Relaxed structures: CaAuBi2

Films of CaAuBi2 were cut with (100) or (101) faces. Each has the bulk's composition, and bare surfaces. Indices refer to the conventional cell of the ordered crystal (P4/nmm). On the tetragonal axes of the simpler crystal in which Ca and Bi aren't told apart, (100) is of the type {110} and (101) is of the type {112}. The in-plane lattice was held at the bulk's, and all atoms relaxed.

CaAuBi2 (P4/nmm), relaxed in r2SCAN+SOC:
{"group": "P4/nmm", "origin": 2, "cell": {"a": 4.722, "c": 9.708}, "sites": [["Au", "2a", 0.25, 0.75, 0], ["Bi", "2b", 0.25, 0.75, 0.5], ["Bi", "2c", 0.25, 0.25, 0.1843], ["Ca", "2c", 0.25, 0.25, 0.7734]]}

The (100) surface of CaAuBi2 (P4/nmm), 11.7 Å film, relaxed in r2SCAN:
20
Lattice="4.6971 0 0 0 9.7453 0 0 0 22.3388" pbc="T T F"
Bi 2.349 8.365 6.032
Ca 2.349 2.067 6.473
Bi 0 4.552 6.604
Au 0 0.003 6.735
Ca 0 7.409 8.619
Au 2.349 9.629 8.731
Bi 2.349 4.813 8.773
Bi 0 1.938 8.888
Au 0 0.007 11.169
Ca 2.349 2.263 11.169
Bi 0 5.139 11.169
Bi 2.349 7.972 11.169
Bi 0 1.938 13.451
Bi 2.349 4.813 13.566
Au 2.349 9.629 13.608
Ca 0 7.409 13.719
Au 0 0.003 15.604
Bi 0 4.552 15.735
Ca 2.349 2.067 15.866
Bi 2.349 8.365 16.307

The (100) surface of CaAuBi2 (P4/nmm), 11.7 Å film, relaxed in PBEsol:
20
Lattice="4.6697 0 0 0 9.4949 0 0 0 22.3388" pbc="T T F"
Bi 2.335 7.964 6.206
Ca 2.335 2.027 6.47
Bi 0 4.619 6.592
Au 0 9.489 6.735
Bi 2.335 4.712 8.758
Ca 0 7.27 8.76
Au 2.335 9.428 8.769
Bi 0 1.913 8.875
Ca 2.335 2.15 11.169
Bi 0 4.855 11.169
Bi 2.335 7.685 11.169
Au 0 9.493 11.169
Bi 0 1.913 13.464
Bi 2.335 4.712 13.581
Ca 0 7.27 13.579
Au 2.335 9.428 13.57
Au 0 9.489 15.604
Bi 0 4.619 15.747
Ca 2.335 2.027 15.869
Bi 2.335 7.964 16.132

The (100) surface of CaAuBi2 (P4/nmm), 11.7 Å film, relaxed in r2SCAN+SOC:
20
Lattice="4.7223 0 0 0 9.7089 0 0 0 22.3388" pbc="T T F"
Bi 2.361 8.335 6.036
Bi 0 4.756 6.467
Ca 2.361 2.11 6.563
Au 0 0.057 6.711
Bi 2.361 4.818 8.661
Ca 0 7.399 8.679
Au 2.361 9.526 8.741
Bi 0 1.845 8.945
Ca 2.361 2.186 11.169
Bi 0 4.92 11.169
Bi 2.361 7.858 11.169
Au 0 9.638 11.169
Bi 0 1.845 13.394
Au 2.361 9.526 13.597
Bi 2.361 4.818 13.678
Ca 0 7.399 13.66
Au 0 0.057 15.628
Ca 2.361 2.11 15.776
Bi 0 4.756 15.872
Bi 2.361 8.335 16.303

The (101) surface of CaAuBi2 (P4/nmm), 12.6 Å film, relaxed in r2SCAN:
24
Lattice="10.8179 0 0 0 4.6971 0 0 0 25.0707" pbc="T T F"
Bi 8.828 0 6.244
Bi 4.068 0 7.081
Au 9.702 2.349 7.547
Ca 0.929 0 7.937
Ca 6.616 2.349 8.128
Au 8.386 0 9.036
Bi 3.444 2.349 9.01
Bi 10.61 2.349 10.22
Bi 6.181 0 10.759
Au 7.915 2.349 11.175
Bi 1.717 0 11.424
Ca 9.392 0 12.534
Ca 4.871 2.349 12.536
Bi 1.728 2.349 13.647
Au 6.348 0 13.896
Bi 8.083 2.349 14.312
Bi 3.654 0 14.851
Au 5.877 2.349 16.035
Bi 0.002 0 16.061
Ca 7.648 0 16.943
Ca 2.517 2.349 17.134
Au 4.562 0 17.524
Bi 10.195 2.349 17.989
Bi 5.436 2.349 18.827

The (101) surface of CaAuBi2 (P4/nmm), 12.6 Å film, relaxed in PBEsol:
24
Lattice="10.581 0 0 0 4.6697 0 0 0 25.0707" pbc="T T F"
Bi 8.393 0 6.418
Bi 4.176 0 7.503
Au 9.476 2.335 7.523
Ca 0.856 0 8.063
Ca 6.578 2.335 8.359
Au 8.469 0 9.338
Bi 3.276 2.335 9.338
Bi 10.3 2.335 10.243
Bi 5.912 0 10.736
Au 7.602 2.335 11.33
Bi 2.011 0 11.527
Ca 9.337 0 12.458
Ca 4.614 2.335 12.613
Bi 1.359 2.335 13.544
Au 6.349 0 13.741
Bi 8.039 2.335 14.335
Bi 3.651 0 14.828
Bi 0.094 0 15.733
Au 5.482 2.335 15.733
Ca 7.373 0 16.711
Ca 2.514 2.335 17.007
Au 4.475 0 17.548
Bi 9.775 2.335 17.568
Bi 5.558 2.335 18.652

The (101) surface of CaAuBi2 (P4/nmm), 12.6 Å film, relaxed in r2SCAN+SOC:
24
Lattice="10.7966 0 0 0 4.7223 0 0 0 25.0707" pbc="T T F"
Bi 8.676 0 6.264
Bi 3.986 0 7.048
Au 9.59 2.361 7.571
Ca 0.8 0 7.97
Ca 6.577 2.361 8.222
Bi 3.356 2.361 8.971
Au 8.396 0 9.127
Bi 10.54 2.361 10.225
Bi 6.076 0 10.773
Au 7.825 2.361 11.183
Bi 1.821 0 11.464
Ca 9.378 0 12.448
Ca 4.857 2.361 12.622
Bi 1.617 2.361 13.606
Au 6.41 0 13.888
Bi 8.159 2.361 14.298
Bi 3.696 0 14.846
Au 5.839 2.361 15.943
Bi 0.083 0 16.1
Ca 7.658 0 16.848
Ca 2.639 2.361 17.1
Au 4.645 0 17.499
Bi 10.249 2.361 18.023
Bi 5.559 2.361 18.807
